Computed properties of In8Te3Se3S2 (P3m1)

The starting structure is that of InSe (P6_3/mmc), with 1/4 of the Se replaced by S and 3/8 of the Se replaced by Te in one ordered arrangement.

Method
PBE+D3(BJ): plane-wave DFT (GPAW), gave the structure
MACE-MPA-0+D3(BJ): machine-learned potential, relaxed for itself

Computing times, on virtual CPUs of a shared server
Method | k-points | One run
PBE+D3(BJ) (GPAW) | 7×7×1 | 3.7 min on 4 CPUs
r2SCAN (VASP) | 7×7×1 | not given
PBE0 (VASP) | 4×4×1 | not given
MACE-MPA-0+D3(BJ) | n/a | under 1 s on 1 CPU
One run is the wall time to compute the 16-atom cell from scratch, at fixed geometry with those k-points, plus any analysis of its bands, orbitals and charges, which differs between methods.

The formation energy's elemental references include the S8 molecule.

Structure
The crystal is trigonal (P3m1). Its primitive cell in extended XYZ format, in Å:
16
Lattice="4.0949 0 0 -2.0474 3.5463 0 0 0 33.5804" pbc="T T T"
S 0 2.364 26.725
S 2.047 1.182 18.74
Se 2.047 1.182 1.195
Se 2.047 1.182 23.828
Se 0 2.364 31.809
In 0 2.364 5.218
In 2.047 1.182 14.192
In 2.047 1.182 11.429
In 0 2.364 2.442
In 0 2.364 22.591
In 2.047 1.182 30.567
In 2.047 1.182 27.772
In 0 2.364 19.796
Te 0 2.364 9.912
Te 2.047 1.182 6.73
Te 0 2.364 15.697

Properties
Formation energy (eV/atom): PBE+D3(BJ) gives −0.410, MACE-MPA-0+D3(BJ) gives −0.416

Stability
At 0 K, MACE-MPA-0+D3(BJ) finds a vibration that is very soft or unstable.